Crystal record: Ge3SbGaTe6 (R3m)

Ge3SbGaTe6 was modelled from Ge3BiGaTe6 (R3m; itself made from Ge3Bi2Te6 by substitution) by replacing Bi by Sb.

Our DFT code relaxed the cell in r2SCAN+rVV10, with our DFT code's soft PAW datasets, plane waves to 500 eV, Gaussian smearing of 0.1 eV. That geometry also served for rev-vdW-DF2 (VASP). A copy was also relaxed with rVV10 (our DFT code) and vdW-DF3-opt1 (Quantum ESPRESSO).

Computing times, on virtual CPUs of a shared AMD EPYC server
Method | k-points | One run
r2SCAN+rVV10 (our DFT code) | 8×8×8 | 3.1 min on 2 CPUs
rVV10 (our DFT code) | 8×8×8 | 2.5 min on 2 CPUs
rev-vdW-DF2 (VASP) | 8×8×8 | not given
vdW-DF3-opt1 (Quantum ESPRESSO) | 8×8×8 | not given
r2SCAN+SOC (our DFT code) | 8×8×8 | 6.3 min on 6 CPUs
HSE06 (our DFT code) | 8×8×8 | 2.8 min on 16 CPUs
One run is the wall time to compute the 11-atom cell from scratch, at fixed geometry with those k-points, plus any analysis of its bands, orbitals and charges, which differs between methods.

vdW-DF3-opt1 is a nonlocal van der Waals functional of the third generation, whose exchange and kernel were fitted together to molecular dimers. The density of states is a broadened average over interpolated bands, and can be 20% or more from the value at the Fermi level itself.

The crystal is trigonal, R3m (No. 160, hexagonal axes), with a = 4.127 Å, c = 63.087 Å. Its sites are Ga 3a (0, 0, 0.7282); Ge 3a (0, 0, 0.5466), 3a (0, 0, 0.4524), 3a (0, 0, 0.2719); Te 3a (0, 0, 0.9150), 3a (0, 0, 0.8086), 3a (0, 0, 0.6380), 3a (0, 0, 0.3653), 3a (0, 0, 0.1905), 3a (0, 0, 0.0838); Sb 3a (0, 0, 0.0007).

Property | r2SCAN+rVV10 | rVV10 | rev-vdW-DF2 | vdW-DF3-opt1
Formation energy (eV/atom) | −0.094 | −0.117 | n/a | n/a
Volume per atom (Å³) | 28.19 | 30.21 | n/a | 27.77
Density of states within 0.4 eV of E_F (states/eV per atom) | 0.30 | 0.38 | 0.34 | 0.36
Highest phonon at Γ (cm⁻¹) | 197 | 178 | n/a | n/a

It has no band gap in r2SCAN+rVV10. It has none in HSE06 either.

At 0 K, r2SCAN+rVV10 finds no imaginary vibration at the zone centre.